Monoclinic CdZn3F8 from first principles

The starting structure is that of ZnF2 (P4_2/mnm), with 1/4 of the Zn replaced by Cd in one ordered arrangement.

Method
Structure relaxed by PBEsol in the program VASP. Also run on that structure: G0W0@PBEsol (VASP). Relaxed separately: the machine-learned potential PET-MAD-S 1.6.

Computing times, on virtual CPUs of a shared server
Method | k-points | One run
PBEsol (VASP) | 5×5×5 | not given
GLLB-SC (GPAW) | 5×5×5 | 2.1 min on 2 CPUs
HSE06@PBE (GPAW) | 3×3×3 | 3 min on 2 CPUs
G0W0@PBEsol (VASP) | 2×2×2 | not given
PET-MAD-S 1.6 | n/a | under 1 s on 1 CPU
One run is the wall time to compute the 12-atom cell from scratch, at fixed geometry with those k-points, plus any analysis of its bands, orbitals and charges, which differs between methods.

The G0W0@PBEsol gap is rough, as its k-mesh is coarse.

Properties
Property | Method and value
Band gap (eV) | PBEsol gives 2.98, G0W0@PBEsol gives 6.48
Formation energy (eV/atom) | PBEsol gives −2.251, PET-MAD-S 1.6 gives −2.575
Volume per atom (Å³) | PBEsol gives 12.48, PET-MAD-S 1.6 gives 12.34
Mean static permittivity | PBEsol gives 8.3
Bulk modulus (GPa) | PBEsol gives 98, PET-MAD-S 1.6 gives 94
Harmonic-mean electron mass (m_e) | PBEsol gives 0.424

In PBEsol the gap is direct; the valence edge is mainly F p and Zn d; the conduction edge is mainly Zn s and Cd s.

Stability
At 0 K, PBEsol finds no imaginary vibration at the zone centre.

Structure
The crystal is monoclinic (C2/m). Its primitive cell in POSCAR format:
CdZn3F8
1.0
4.759 -3.2377 -0.0249
4.759 3.2377 -0.0249
-0.0247 0 4.8612
F Zn Cd
8 3 1
Direct
0.1248 0.6656 0.3021
0.1548 0.1548 0.2038
0.3344 0.8752 0.6979
0.8452 0.8452 0.7962
0.6656 0.1248 0.3021
0.6489 0.6489 0.1561
0.8752 0.3344 0.6979
0.3511 0.3511 0.8439
0 0 0.5
0.5 0 0
0 0.5 0
0.5 0.5 0.5